Relaxed structures: Cd2Ti2P3Cl3

In Cd2Ti2P3Cl3, every Ti atom was replaced by Ge or Zr. Each began in the structure of Cd2Ti2P3Cl3, and the atoms and the lattice relaxed within its symmetry.

Cd2Zr2P3Cl3 (C2/m), held on the lattice of Cd2Ti2P3Cl3, relaxed in PBE+D3(BJ):
{"group": "C2/m", "cell": {"a": 17.278, "b": 3.602, "c": 6.582, "beta": 96.15}, "sites": [["Cd", "4i", 0.1057, 0.5, 0.1364], ["Cl", "2d", 0, 0.5, 0.5], ["Cl", "4i", 0.1644, 0, 0.4068], ["P", "2a", 0, 0, 0], ["P", "4i", 0.1931, 0.5, 0.8522], ["Zr", "4i", 0.1008, 0, 0.7384]]}
